Relaxed structures: HfZrMo2N4

Biaxial strain was applied to HfZrMo2N4 in the (0001) plane. Positive strain is tensile. The atoms and the rest of the lattice relaxed, so that the only stress is the imposed one.

HfZrMo2N4 (P-6m2), relaxed in PBE (VASP):
{"group": "P-6m2", "cell": {"a": 2.964, "c": 23.402}, "sites": [["Hf", "2i", "2/3", "1/3", 0.3758], ["Mo", "1e", "2/3", "1/3", 0], ["Mo", "1f", "2/3", "1/3", 0.5], ["Mo", "2i", "2/3", "1/3", 0.2514], ["N", "2h", "1/3", "2/3", 0.0565], ["N", "2h", "1/3", "2/3", 0.1951], ["N", "2h", "1/3", "2/3", 0.309], ["N", "2h", "1/3", "2/3", 0.4425], ["Zr", "2i", "2/3", "1/3", 0.1258]]}

HfZrMo2N4 (P-6m2), -2% biaxial strain in the (0001) plane, relaxed in PBE (VASP):
{"group": "P-6m2", "cell": {"a": 2.905, "c": 23.67}, "sites": [["Hf", "2i", "2/3", "1/3", 0.3758], ["Mo", "1e", "2/3", "1/3", 0], ["Mo", "1f", "2/3", "1/3", 0.5], ["Mo", "2i", "2/3", "1/3", 0.2516], ["N", "2h", "1/3", "2/3", 0.056], ["N", "2h", "1/3", "2/3", 0.1956], ["N", "2h", "1/3", "2/3", 0.3087], ["N", "2h", "1/3", "2/3", 0.443], ["Zr", "2i", "2/3", "1/3", 0.1258]]}

HfZrMo2N4 (P-6m2), -1% biaxial strain in the (0001) plane, relaxed in PBE (VASP):
{"group": "P-6m2", "cell": {"a": 2.935, "c": 23.536}, "sites": [["Hf", "2i", "2/3", "1/3", 0.3758], ["Mo", "1e", "2/3", "1/3", 0], ["Mo", "1f", "2/3", "1/3", 0.5], ["Mo", "2i", "2/3", "1/3", 0.2515], ["N", "2h", "1/3", "2/3", 0.0562], ["N", "2h", "1/3", "2/3", 0.1954], ["N", "2h", "1/3", "2/3", 0.3089], ["N", "2h", "1/3", "2/3", 0.4427], ["Zr", "2i", "2/3", "1/3", 0.1258]]}

HfZrMo2N4 (P-6m2), +1% biaxial strain in the (0001) plane, relaxed in PBE (VASP):
{"group": "P-6m2", "cell": {"a": 2.994, "c": 23.275}, "sites": [["Hf", "2i", "2/3", "1/3", 0.3757], ["Mo", "1e", "2/3", "1/3", 0], ["Mo", "1f", "2/3", "1/3", 0.5], ["Mo", "2i", "2/3", "1/3", 0.2513], ["N", "2h", "1/3", "2/3", 0.0567], ["N", "2h", "1/3", "2/3", 0.1948], ["N", "2h", "1/3", "2/3", 0.3092], ["N", "2h", "1/3", "2/3", 0.4423], ["Zr", "2i", "2/3", "1/3", 0.1257]]}

HfZrMo2N4 (P-6m2), +2% biaxial strain in the (0001) plane, relaxed in PBE (VASP):
{"group": "P-6m2", "cell": {"a": 3.024, "c": 23.156}, "sites": [["Hf", "2i", "2/3", "1/3", 0.3757], ["Mo", "1e", "2/3", "1/3", 0], ["Mo", "1f", "2/3", "1/3", 0.5], ["Mo", "2i", "2/3", "1/3", 0.2512], ["N", "2h", "1/3", "2/3", 0.0569], ["N", "2h", "1/3", "2/3", 0.1945], ["N", "2h", "1/3", "2/3", 0.3093], ["N", "2h", "1/3", "2/3", 0.4421], ["Zr", "2i", "2/3", "1/3", 0.1257]]}

HfZrMo2N4 (P-6m2), +2% biaxial strain in the (0001) plane, other dimensions held, relaxed in PBE (VASP):
{"group": "P-6m2", "cell": {"a": 3.024, "c": 23.402}, "sites": [["Hf", "2i", "2/3", "1/3", 0.3757], ["Mo", "1e", "2/3", "1/3", 0], ["Mo", "1f", "2/3", "1/3", 0.5], ["Mo", "2i", "2/3", "1/3", 0.2513], ["N", "2h", "1/3", "2/3", 0.0565], ["N", "2h", "1/3", "2/3", 0.195], ["N", "2h", "1/3", "2/3", 0.3091], ["N", "2h", "1/3", "2/3", 0.4424], ["Zr", "2i", "2/3", "1/3", 0.1257]]}
